Relaxed structures: WMoSe4

Biaxial strain was applied to WMoSe4 in the (0001) plane. Positive strain is tensile. The atoms and the rest of the lattice relaxed, so that the only stress is the imposed one.

WMoSe4 (P-6m2), -1% biaxial strain in the (0001) plane, relaxed in r2SCAN+D3(BJ) (VASP):
{"group": "P-6m2", "cell": {"a": 3.269, "c": 13.091}, "sites": [["Mo", "1a", 0, 0, 0], ["Se", "2g", 0, 0, 0.3719], ["Se", "2h", "1/3", "2/3", 0.1275], ["W", "1d", "1/3", "2/3", 0.5]]}

WMoSe4 (P-6m2), +1% biaxial strain in the (0001) plane, relaxed in r2SCAN+D3(BJ) (VASP):
{"group": "P-6m2", "cell": {"a": 3.335, "c": 12.978}, "sites": [["Mo", "1a", 0, 0, 0], ["Se", "2g", 0, 0, 0.3726], ["Se", "2h", "1/3", "2/3", 0.1268], ["W", "1d", "1/3", "2/3", 0.5]]}

WMoSe4 (P-6m2), +2% biaxial strain in the (0001) plane, relaxed in r2SCAN+D3(BJ) (VASP):
{"group": "P-6m2", "cell": {"a": 3.368, "c": 12.924}, "sites": [["Mo", "1a", 0, 0, 0], ["Se", "2g", 0, 0, 0.373], ["Se", "2h", "1/3", "2/3", 0.1265], ["W", "1d", "1/3", "2/3", 0.5]]}

WMoSe4 (P-6m2), +2% biaxial strain in the (0001) plane, other dimensions held, relaxed in r2SCAN+D3(BJ) (VASP):
{"group": "P-6m2", "cell": {"a": 3.368, "c": 13.038}, "sites": [["Mo", "1a", 0, 0, 0], ["Se", "2g", 0, 0, 0.374], ["Se", "2h", "1/3", "2/3", 0.1255], ["W", "1d", "1/3", "2/3", 0.5]]}
